Relaxed structures: Ge5SiN8

One point defect at a time was put into Ge5SiN8: N vacancy (next to 3 Ge); N vacancy (next to 2 Ge and 1 Si); O interstitial. The perfect cell has 28 atoms. Its lattice was held, and the atoms relaxed.

A neutral N vacancy (next to 3 Ge) in Ge5SiN8 (I-4), 28-atom cell, spin-polarized, relaxed in PBEsol (GPAW):
27
Lattice="0 0 6.7412 -6.7982 0 0 0 -6.7982 0" pbc="T T T"
N -1.993 -6.644 0.659
Ge -0.935 -5.122 0.857
Ge -5.788 -1.633 0.923
N -1.944 -3.559 0.976
N -4.85 -3.262 0.963
Ge -3.587 -0.086 1.623
N -6.584 -5.416 2.315
N -0.15 -1.437 2.385
Ge -5.1 -4.281 2.508
Ge -1.677 -2.507 2.497
N -3.589 -5.326 2.668
N -3.204 -1.516 2.755
Si -6.782 -0.007 3.386
N -1.486 -3.573 4.001
N -5.302 -3.222 4.015
Ge -2.514 -5.117 4.178
Ge -4.282 -1.696 4.242
N -1.438 -6.637 4.358
N -5.321 -0.147 4.359
Ge -6.791 -3.387 5.093
N -3.561 -4.79 5.682
N -3.268 -1.887 5.817
Ge -5.068 -5.913 5.947
Ge -1.678 -0.869 5.902
N -6.664 -4.93 6.096
N -0.115 -1.854 6.155
Si -3.389 -3.398 6.735

A neutral N vacancy (next to 2 Ge and 1 Si) in Ge5SiN8 (I-4), 28-atom cell, spin-polarized, relaxed in PBEsol (GPAW):
27
Lattice="0 0 6.7412 -6.7982 0 0 0 -6.7982 0" pbc="T T T"
N -1.909 -6.623 0.632
N -4.952 -0.141 0.688
Ge -0.867 -5.119 0.886
Ge -5.886 -1.772 0.887
N -1.928 -3.563 0.998
Ge -3.412 -0.005 1.687
Ge -5.039 -4.238 2.327
N -6.637 -5.312 2.415
N -0.22 -1.393 2.385
Ge -1.7 -2.5 2.529
N -3.305 -1.581 2.666
N -3.561 -5.319 2.755
Si -6.794 -6.771 3.38
N -5.273 -3.265 3.95
N -1.538 -3.541 4.044
Ge -2.518 -5.094 4.232
Ge -4.313 -1.725 4.228
N -1.447 -6.617 4.381
N -5.345 -0.172 4.367
Ge -6.778 -3.39 5.018
N -3.582 -4.851 5.765
N -3.264 -1.964 5.794
Ge -5.105 -5.932 5.9
Ge -1.693 -0.892 5.891
N -0.159 -1.887 6.079
N -6.567 -4.834 6.158
Si -3.328 -3.44 6.729

A neutral O interstitial in Ge5SiN8 (I-4), 28-atom cell, relaxed in PBEsol (GPAW):
29
Lattice="0 0 6.7412 -6.7982 0 0 0 -6.7982 0" pbc="T T T"
O -2.165 -2.988 0.262
N -1.929 -6.688 0.597
N -4.996 -0.169 0.699
Ge -0.8 -5.261 0.873
N -4.978 -3.253 0.933
Ge -6.036 -1.709 0.883
N -1.466 -3.612 1.271
Ge -3.421 -0.021 1.654
N -6.653 -5.369 2.441
N -0.203 -1.403 2.449
Ge -5.125 -4.319 2.475
N -3.534 -5.253 2.65
N -3.279 -1.587 2.621
Ge -1.669 -2.497 2.711
Si -0.06 -6.769 3.421
N -5.355 -3.261 3.972
Ge -4.42 -1.676 4.062
Ge -2.568 -5.123 4.233
N -1.594 -3.55 4.195
N -1.543 -6.672 4.35
N -5.367 -0.116 4.281
Ge -0.011 -3.439 5.111
N -3.497 -1.814 5.611
N -3.662 -4.88 5.734
Ge -5.131 -6.011 5.871
Ge -1.809 -0.994 5.853
N -0.126 -1.818 6.004
N -6.663 -5.009 6.05
Si -3.716 -3.313 6.483
